Relaxed structures: NbCrN

In NbCrN, one Nb atom in 8 was replaced by Hf or Pb. All runs used one cell of 24 atoms, in which the atoms and the lattice relaxed.

NbCrN (P4/nmm), relaxed in HSE12s:
{"group": "P4/nmm", "origin": 2, "cell": {"a": 2.975, "c": 7.321}, "sites": [["Cr", "2c", 0.25, 0.25, 0.0839], ["N", "2c", 0.25, 0.25, 0.3647], ["Nb", "2c", 0.25, 0.25, 0.6797]]}

Hf substituting for Nb in NbCrN (P4/nmm), 1 in 8, relaxed in r2SCAN:
{"group": "I4mm", "cell": {"a": 6.036, "c": 14.743}, "sites": [["Cr", "2a", 0, 0, 0.0425], ["Cr", "2a", 0, 0, 0.5418], ["Cr", "4b", 0, 0.5, 0.0431], ["Cr", "8c", 0.2473, 0.2473, 0.9584], ["Hf", "2a", 0, 0, 0.3352], ["N", "2a", 0, 0, 0.1795], ["N", "2a", 0, 0, 0.6801], ["N", "4b", 0, 0.5, 0.1811], ["N", "8c", 0.2477, 0.2477, 0.8187], ["Nb", "2a", 0, 0, 0.8394], ["Nb", "4b", 0, 0.5, 0.3403], ["Nb", "8c", 0.249, 0.249, 0.661]]}

Hf substituting for Nb in NbCrN (P4/nmm), 1 in 8, relaxed in PBEsol:
{"group": "I4mm", "cell": {"a": 6.016, "c": 14.567}, "sites": [["Cr", "2a", 0, 0, 0.0425], ["Cr", "2a", 0, 0, 0.5421], ["Cr", "4b", 0, 0.5, 0.0431], ["Cr", "8c", 0.2473, 0.2473, 0.9581], ["Hf", "2a", 0, 0, 0.3343], ["N", "2a", 0, 0, 0.1787], ["N", "2a", 0, 0, 0.6796], ["N", "4b", 0, 0.5, 0.1805], ["N", "8c", 0.2478, 0.2478, 0.8195], ["Nb", "2a", 0, 0, 0.8375], ["Nb", "4b", 0, 0.5, 0.3381], ["Nb", "8c", 0.2492, 0.2492, 0.6628]]}

Hf substituting for Nb in NbCrN (P4/nmm), 1 in 8, relaxed in r2SCAN+SOC:
{"group": "I4mm", "cell": {"a": 6.036, "c": 14.739}, "sites": [["Cr", "2a", 0, 0, 0.0424], ["Cr", "2a", 0, 0, 0.5417], ["Cr", "4b", 0, 0.5, 0.043], ["Cr", "8c", 0.2473, 0.2473, 0.9585], ["Hf", "2a", 0, 0, 0.3352], ["N", "2a", 0, 0, 0.1795], ["N", "2a", 0, 0, 0.68], ["N", "4b", 0, 0.5, 0.1811], ["N", "8c", 0.2478, 0.2478, 0.8188], ["Nb", "2a", 0, 0, 0.8393], ["Nb", "4b", 0, 0.5, 0.3403], ["Nb", "8c", 0.249, 0.249, 0.661]]}

Hf substituting for Nb in NbCrN (P4/nmm), 1 in 8, relaxed in HSE12s:
{"group": "I4mm", "cell": {"a": 5.973, "c": 14.663}, "sites": [["Cr", "2a", 0, 0, 0.0411], ["Cr", "2a", 0, 0, 0.5409], ["Cr", "4b", 0, 0.5, 0.0423], ["Cr", "8c", 0.2472, 0.2472, 0.9595], ["Hf", "2a", 0, 0, 0.3354], ["N", "2a", 0, 0, 0.1798], ["N", "2a", 0, 0, 0.6812], ["N", "4b", 0, 0.5, 0.1822], ["N", "8c", 0.2467, 0.2467, 0.8176], ["Nb", "2a", 0, 0, 0.8399], ["Nb", "4b", 0, 0.5, 0.3409], ["Nb", "8c", 0.2487, 0.2487, 0.6606]]}

Hf substituting for Nb in NbCrN (P4/nmm), 1 in 8, relaxed in HSE06:
{"group": "I4mm", "cell": {"a": 5.991, "c": 14.681}, "sites": [["Cr", "2a", 0, 0, 0.0417], ["Cr", "2a", 0, 0, 0.5415], ["Cr", "4b", 0, 0.5, 0.0428], ["Cr", "8c", 0.2473, 0.2473, 0.959], ["Hf", "2a", 0, 0, 0.3352], ["N", "2a", 0, 0, 0.1794], ["N", "2a", 0, 0, 0.6807], ["N", "4b", 0, 0.5, 0.1817], ["N", "8c", 0.247, 0.247, 0.8181], ["Nb", "2a", 0, 0, 0.8396], ["Nb", "4b", 0, 0.5, 0.3405], ["Nb", "8c", 0.2488, 0.2488, 0.6609]]}

Pb substituting for Nb in NbCrN (P4/nmm), 1 in 8, relaxed in r2SCAN:
{"group": "I4mm", "cell": {"a": 6.084, "c": 14.787}, "sites": [["Cr", "2a", 0, 0, 0.0404], ["Cr", "2a", 0, 0, 0.5461], ["Cr", "4b", 0, 0.5, 0.0423], ["Cr", "8c", 0.2372, 0.2372, 0.9582], ["N", "2a", 0, 0, 0.1774], ["N", "2a", 0, 0, 0.6797], ["N", "4b", 0, 0.5, 0.1795], ["N", "8c", 0.2417, 0.2417, 0.8146], ["Nb", "2a", 0, 0, 0.8383], ["Nb", "4b", 0, 0.5, 0.3359], ["Nb", "8c", 0.2493, 0.2493, 0.1616], ["Pb", "2a", 0, 0, 0.3652]]}

Pb substituting for Nb in NbCrN (P4/nmm), 1 in 8, relaxed in PBEsol:
{"group": "I4mm", "cell": {"a": 6.066, "c": 14.621}, "sites": [["Cr", "2a", 0, 0, 0.0408], ["Cr", "2a", 0, 0, 0.5467], ["Cr", "4b", 0, 0.5, 0.0423], ["Cr", "8c", 0.2364, 0.2364, 0.9577], ["N", "2a", 0, 0, 0.1778], ["N", "2a", 0, 0, 0.6796], ["N", "4b", 0, 0.5, 0.1786], ["N", "8c", 0.2422, 0.2422, 0.8152], ["Nb", "2a", 0, 0, 0.8363], ["Nb", "4b", 0, 0.5, 0.3337], ["Nb", "8c", 0.2491, 0.2491, 0.1631], ["Pb", "2a", 0, 0, 0.3656]]}

Pb substituting for Nb in NbCrN (P4/nmm), 1 in 8, relaxed in r2SCAN+SOC:
{"group": "I4mm", "cell": {"a": 6.083, "c": 14.795}, "sites": [["Cr", "2a", 0, 0, 0.0403], ["Cr", "2a", 0, 0, 0.5464], ["Cr", "4b", 0, 0.5, 0.0423], ["Cr", "8c", 0.2374, 0.2374, 0.9581], ["N", "2a", 0, 0, 0.1769], ["N", "2a", 0, 0, 0.6798], ["N", "4b", 0, 0.5, 0.1794], ["N", "8c", 0.2414, 0.2414, 0.8144], ["Nb", "2a", 0, 0, 0.8384], ["Nb", "4b", 0, 0.5, 0.3356], ["Nb", "8c", 0.2491, 0.2491, 0.1617], ["Pb", "2a", 0, 0, 0.3669]]}

Pb substituting for Nb in NbCrN (P4/nmm), 1 in 8, relaxed in HSE12s:
{"group": "I4mm", "cell": {"a": 6.013, "c": 14.694}, "sites": [["Cr", "2a", 0, 0, 0.0395], ["Cr", "2a", 0, 0, 0.5446], ["Cr", "4b", 0, 0.5, 0.0414], ["Cr", "8c", 0.2378, 0.2378, 0.9591], ["N", "2a", 0, 0, 0.1784], ["N", "2a", 0, 0, 0.6813], ["N", "4b", 0, 0.5, 0.1807], ["N", "8c", 0.243, 0.243, 0.814], ["Nb", "2a", 0, 0, 0.8389], ["Nb", "4b", 0, 0.5, 0.336], ["Nb", "8c", 0.25, 0.25, 0.6611], ["Pb", "2a", 0, 0, 0.3643]]}

Pb substituting for Nb in NbCrN (P4/nmm), 1 in 8, relaxed in HSE06:
{"group": "I4mm", "cell": {"a": 6.032, "c": 14.723}, "sites": [["Cr", "2a", 0, 0, 0.0398], ["Cr", "2a", 0, 0, 0.5455], ["Cr", "4b", 0, 0.5, 0.0419], ["Cr", "8c", 0.2371, 0.2371, 0.9586], ["N", "2a", 0, 0, 0.1773], ["N", "2a", 0, 0, 0.6807], ["N", "4b", 0, 0.5, 0.1801], ["N", "8c", 0.2432, 0.2432, 0.8143], ["Nb", "2a", 0, 0, 0.8382], ["Nb", "4b", 0, 0.5, 0.3358], ["Nb", "8c", 0.2499, 0.2499, 0.1614], ["Pb", "2a", 0, 0, 0.3656]]}
